Relaxed structures: EuPbSeTe

Biaxial strain was applied to EuPbSeTe in the (0001) plane. Positive strain is tensile. The atoms and the rest of the lattice relaxed, so that the only stress is the imposed one.

EuPbSeTe (R3m), -1.5% biaxial strain in the (0001) plane, spin-polarized, relaxed in PBEsol (VASP):
{"group": "R3m", "cell": {"a": 4.351, "c": 22.15}, "sites": [["Eu", "3a", 0, 0, 0.7573], ["Pb", "3a", 0, 0, 0.2458], ["Se", "3a", 0, 0, 0.4963], ["Te", "3a", 0, 0, 0.0006]]}

EuPbSeTe (R3m), -0.75% biaxial strain in the (0001) plane, spin-polarized, relaxed in PBEsol (VASP):
{"group": "R3m", "cell": {"a": 4.384, "c": 21.964}, "sites": [["Eu", "3a", 0, 0, 0.2426], ["Pb", "3a", 0, 0, 0.7543], ["Se", "3a", 0, 0, 0.5038], ["Te", "3a", 0, 0, 0.9994]]}

EuPbSeTe (R3m), +0.75% biaxial strain in the (0001) plane, spin-polarized, relaxed in PBEsol (VASP):
{"group": "R3m", "cell": {"a": 4.45, "c": 21.611}, "sites": [["Eu", "3a", 0, 0, 0.2423], ["Pb", "3a", 0, 0, 0.7543], ["Se", "3a", 0, 0, 0.504], ["Te", "3a", 0, 0, 0.9994]]}

EuPbSeTe (R3m), +1.5% biaxial strain in the (0001) plane, spin-polarized, relaxed in PBEsol (VASP):
{"group": "R3m", "cell": {"a": 4.483, "c": 21.428}, "sites": [["Eu", "3a", 0, 0, 0.2422], ["Pb", "3a", 0, 0, 0.7543], ["Se", "3a", 0, 0, 0.5041], ["Te", "3a", 0, 0, 0.9994]]}

EuPbSeTe (R3m), +1.5% biaxial strain in the (0001) plane, other dimensions held, spin-polarized, relaxed in PBEsol (VASP):
{"group": "R3m", "cell": {"a": 4.483, "c": 21.793}, "sites": [["Eu", "3a", 0, 0, 0.2422], ["Pb", "3a", 0, 0, 0.7541], ["Se", "3a", 0, 0, 0.5041], ["Te", "3a", 0, 0, 0.9996]]}
